Relaxed structures: Ta2O5

A uniaxial stress strained Ta2O5 along [100]. Positive strain is tensile. The atoms and the rest of the lattice relaxed, so that the only stress is the imposed one.

Ta2O5 (C2/c), relaxed in TM (VASP):
{"group": "C2/c", "cell": {"a": 12.834, "b": 4.873, "c": 5.546, "beta": 104.48}, "sites": [["O", "4e", 0, 0.0963, 0.25], ["O", "8f", 0.1086, 0.4425, 0.9668], ["O", "8f", 0.2053, 0.0736, 0.6287], ["Ta", "8f", 0.1396, 0.2444, 0.2585]]}

Ta2O5 (C2/c), +0.75% uniaxial strain along [100], relaxed in HSE06 (VASP):
{"group": "C2/c", "cell": {"a": 12.916, "b": 4.864, "c": 5.528, "beta": 103.6}, "sites": [["O", "4e", 0, 0.1099, 0.25], ["O", "8f", 0.1121, 0.4464, 0.9795], ["O", "8f", 0.2049, 0.0696, 0.6269], ["Ta", "8f", 0.1406, 0.2461, 0.2694]]}

Ta2O5 (C2/c), +0.75% uniaxial strain along [100], relaxed in PBEsol (Quantum ESPRESSO):
{"group": "C2/c", "cell": {"a": 12.925, "b": 4.854, "c": 5.513, "beta": 103.92}, "sites": [["O", "4e", 0, 0.1028, 0.25], ["O", "8f", 0.1109, 0.4452, 0.9757], ["O", "8f", 0.2055, 0.0717, 0.6284], ["Ta", "8f", 0.1403, 0.2443, 0.2698]]}

Ta2O5 (C2/c), +0.75% uniaxial strain along [100], relaxed in r2SCAN (VASP):
{"group": "C2/c", "cell": {"a": 12.941, "b": 4.862, "c": 5.533, "beta": 103.91}, "sites": [["O", "4e", 0, 0.1044, 0.25], ["O", "8f", 0.1108, 0.4445, 0.9749], ["O", "8f", 0.2052, 0.071, 0.6278], ["Ta", "8f", 0.1401, 0.2452, 0.2674]]}

Ta2O5 (C2/c), +0.75% uniaxial strain along [100], relaxed in TM (VASP):
{"group": "C2/c", "cell": {"a": 12.93, "b": 4.861, "c": 5.538, "beta": 104.54}, "sites": [["O", "4e", 0, 0.098, 0.25], ["O", "8f", 0.1092, 0.442, 0.9674], ["O", "8f", 0.2056, 0.0737, 0.6291], ["Ta", "8f", 0.1395, 0.2433, 0.26]]}

Ta2O5 (C2/c), +0.75% uniaxial strain along [100], relaxed in WC (SIESTA):
{"group": "C2/c", "cell": {"a": 12.884, "b": 4.839, "c": 5.5, "beta": 104.14}, "sites": [["O", "4e", 0, 0.0989, 0.25], ["O", "8f", 0.1096, 0.4428, 0.9702], ["O", "8f", 0.2055, 0.0736, 0.6288], ["Ta", "8f", 0.1398, 0.2442, 0.2656]]}

Ta2O5 (C2/c), +1.5% uniaxial strain along [100], relaxed in HSE06 (VASP):
{"group": "C2/c", "cell": {"a": 13.012, "b": 4.853, "c": 5.519, "beta": 103.74}, "sites": [["O", "4e", 0, 0.1116, 0.25], ["O", "8f", 0.1126, 0.4457, 0.9794], ["O", "8f", 0.2051, 0.0697, 0.627], ["Ta", "8f", 0.1403, 0.2452, 0.2706]]}

Ta2O5 (C2/c), +1.5% uniaxial strain along [100], relaxed in PBEsol (Quantum ESPRESSO):
{"group": "C2/c", "cell": {"a": 13.022, "b": 4.843, "c": 5.506, "beta": 104.07}, "sites": [["O", "4e", 0, 0.1049, 0.25], ["O", "8f", 0.1115, 0.4442, 0.9754], ["O", "8f", 0.2057, 0.0719, 0.6288], ["Ta", "8f", 0.1401, 0.2433, 0.2708]]}

Ta2O5 (C2/c), +1.5% uniaxial strain along [100], relaxed in r2SCAN (VASP):
{"group": "C2/c", "cell": {"a": 13.037, "b": 4.851, "c": 5.525, "beta": 104.03}, "sites": [["O", "4e", 0, 0.1062, 0.25], ["O", "8f", 0.1113, 0.4438, 0.9749], ["O", "8f", 0.2053, 0.0711, 0.6279], ["Ta", "8f", 0.1399, 0.2442, 0.2686]]}

Ta2O5 (C2/c), +1.5% uniaxial strain along [100], relaxed in TM (VASP):
{"group": "C2/c", "cell": {"a": 13.026, "b": 4.849, "c": 5.529, "beta": 104.62}, "sites": [["O", "4e", 0, 0.0997, 0.25], ["O", "8f", 0.1098, 0.4415, 0.9678], ["O", "8f", 0.2058, 0.0738, 0.6295], ["Ta", "8f", 0.1393, 0.2422, 0.2614]]}

Ta2O5 (C2/c), +1.5% uniaxial strain along [100], relaxed in WC (SIESTA):
{"group": "C2/c", "cell": {"a": 12.98, "b": 4.828, "c": 5.492, "beta": 104.28}, "sites": [["O", "4e", 0, 0.1009, 0.25], ["O", "8f", 0.1103, 0.4418, 0.9699], ["O", "8f", 0.2058, 0.0738, 0.6291], ["Ta", "8f", 0.1397, 0.2432, 0.2667]]}

Ta2O5 (C2/c), +2.25% uniaxial strain along [100], relaxed in HSE06 (VASP):
{"group": "C2/c", "cell": {"a": 13.108, "b": 4.843, "c": 5.51, "beta": 103.88}, "sites": [["O", "4e", 0, 0.1134, 0.25], ["O", "8f", 0.1132, 0.4448, 0.9791], ["O", "8f", 0.2052, 0.0698, 0.6271], ["Ta", "8f", 0.1401, 0.2442, 0.2717]]}

Ta2O5 (C2/c), +2.25% uniaxial strain along [100], relaxed in PBEsol (Quantum ESPRESSO):
{"group": "C2/c", "cell": {"a": 13.118, "b": 4.831, "c": 5.498, "beta": 104.23}, "sites": [["O", "4e", 0, 0.1069, 0.25], ["O", "8f", 0.1122, 0.4432, 0.9749], ["O", "8f", 0.2059, 0.0721, 0.629], ["Ta", "8f", 0.1399, 0.2423, 0.2717]]}

Ta2O5 (C2/c), +2.25% uniaxial strain along [100], relaxed in r2SCAN (VASP):
{"group": "C2/c", "cell": {"a": 13.134, "b": 4.84, "c": 5.516, "beta": 104.17}, "sites": [["O", "4e", 0, 0.108, 0.25], ["O", "8f", 0.1119, 0.4429, 0.9747], ["O", "8f", 0.2055, 0.0713, 0.6281], ["Ta", "8f", 0.1396, 0.2433, 0.2698]]}

Ta2O5 (C2/c), +2.25% uniaxial strain along [100], relaxed in TM (VASP):
{"group": "C2/c", "cell": {"a": 13.122, "b": 4.838, "c": 5.52, "beta": 104.72}, "sites": [["O", "4e", 0, 0.1015, 0.25], ["O", "8f", 0.1104, 0.4408, 0.968], ["O", "8f", 0.206, 0.074, 0.6299], ["Ta", "8f", 0.1391, 0.2412, 0.2628]]}

Ta2O5 (C2/c), +2.25% uniaxial strain along [100], relaxed in WC (SIESTA):
{"group": "C2/c", "cell": {"a": 13.076, "b": 4.816, "c": 5.484, "beta": 104.43}, "sites": [["O", "4e", 0, 0.1031, 0.25], ["O", "8f", 0.1109, 0.4408, 0.9696], ["O", "8f", 0.206, 0.0741, 0.6294], ["Ta", "8f", 0.1395, 0.2422, 0.2677]]}

Ta2O5 (C2/c), +2.25% uniaxial strain along [100], other dimensions held, relaxed in HSE06 (VASP):
{"group": "C2/c", "cell": {"a": 13.109, "b": 4.874, "c": 5.543, "beta": 103.77}, "sites": [["O", "4e", 0, 0.1179, 0.25], ["O", "8f", 0.1141, 0.4477, 0.9832], ["O", "8f", 0.2048, 0.0681, 0.6262], ["Ta", "8f", 0.1406, 0.2453, 0.2719]]}

Ta2O5 (C2/c), +2.25% uniaxial strain along [100], other dimensions held, relaxed in PBEsol (Quantum ESPRESSO):
{"group": "C2/c", "cell": {"a": 13.118, "b": 4.866, "c": 5.528, "beta": 104.08}, "sites": [["O", "4e", 0, 0.1118, 0.25], ["O", "8f", 0.1131, 0.4462, 0.9792], ["O", "8f", 0.2055, 0.0703, 0.628], ["Ta", "8f", 0.1404, 0.2435, 0.2722]]}

Ta2O5 (C2/c), +2.25% uniaxial strain along [100], other dimensions held, relaxed in r2SCAN (VASP):
{"group": "C2/c", "cell": {"a": 13.134, "b": 4.873, "c": 5.549, "beta": 104.1}, "sites": [["O", "4e", 0, 0.1125, 0.25], ["O", "8f", 0.1128, 0.4456, 0.9784], ["O", "8f", 0.2051, 0.0695, 0.6272], ["Ta", "8f", 0.1401, 0.2444, 0.2698]]}

Ta2O5 (C2/c), +2.25% uniaxial strain along [100], other dimensions held, relaxed in TM (VASP):
{"group": "C2/c", "cell": {"a": 13.123, "b": 4.873, "c": 5.554, "beta": 104.77}, "sites": [["O", "4e", 0, 0.1062, 0.25], ["O", "8f", 0.1112, 0.4431, 0.9711], ["O", "8f", 0.2057, 0.0722, 0.6288], ["Ta", "8f", 0.1396, 0.2424, 0.2624]]}

Ta2O5 (C2/c), +2.25% uniaxial strain along [100], other dimensions held, relaxed in WC (SIESTA):
{"group": "C2/c", "cell": {"a": 13.076, "b": 4.851, "c": 5.515, "beta": 104.32}, "sites": [["O", "4e", 0, 0.1076, 0.25], ["O", "8f", 0.1118, 0.4438, 0.9737], ["O", "8f", 0.2057, 0.0723, 0.6285], ["Ta", "8f", 0.14, 0.2433, 0.2679]]}
